Relaxed structures: ScHf5

In ScHf5, one Sc atom in 6 was replaced by Zr, Nb or Ta. All runs used one cell of 36 atoms, in which the atoms and the lattice relaxed.

Zr substituting for Sc in ScHf5 (P-62m), 1 in 6, relaxed in PBEsol (VASP):
{"group": "P-6m2", "cell": {"a": 9.504, "c": 9.962}, "sites": [["Hf", "6l", 0.0005, 0.3334, 0], ["Hf", "6m", 0.3337, 0.0002, 0.5], ["Hf", "6n", 0.1074, 0.5537, 0.25], ["Hf", "6n", 0.1128, 0.2257, 0.2503], ["Hf", "6n", 0.4408, 0.2204, 0.2497], ["Sc", "1b", 0, 0, 0.5], ["Sc", "1c", "1/3", "2/3", 0], ["Sc", "1d", "1/3", "2/3", 0.5], ["Sc", "1e", "2/3", "1/3", 0], ["Sc", "1f", "2/3", "1/3", 0.5], ["Zr", "1a", 0, 0, 0]]}

Nb substituting for Sc in ScHf5 (P-62m), 1 in 6, relaxed in PBEsol (VASP):
{"group": "P-6m2", "cell": {"a": 9.476, "c": 9.958}, "sites": [["Hf", "6l", 0.3309, 0.0007, 0], ["Hf", "6m", 0.0001, 0.3336, 0.5], ["Hf", "6n", 0.1077, 0.5538, 0.2491], ["Hf", "6n", 0.1111, 0.2223, 0.2485], ["Hf", "6n", 0.4415, 0.2207, 0.2499], ["Nb", "1a", 0, 0, 0], ["Sc", "1b", 0, 0, 0.5], ["Sc", "1c", "1/3", "2/3", 0], ["Sc", "1d", "1/3", "2/3", 0.5], ["Sc", "1e", "2/3", "1/3", 0], ["Sc", "1f", "2/3", "1/3", 0.5]]}

Ta substituting for Sc in ScHf5 (P-62m), 1 in 6, relaxed in PBEsol (VASP):
{"group": "P-6m2", "cell": {"a": 9.475, "c": 9.958}, "sites": [["Hf", "6l", 0.3302, 0.0008, 0], ["Hf", "6m", 0.0001, 0.3336, 0.5], ["Hf", "6n", 0.1075, 0.5537, 0.2491], ["Hf", "6n", 0.111, 0.2219, 0.2481], ["Hf", "6n", 0.4417, 0.2209, 0.25], ["Sc", "1b", 0, 0, 0.5], ["Sc", "1c", "1/3", "2/3", 0], ["Sc", "1d", "1/3", "2/3", 0.5], ["Sc", "1e", "2/3", "1/3", 0], ["Sc", "1f", "2/3", "1/3", 0.5], ["Ta", "1a", 0, 0, 0]]}
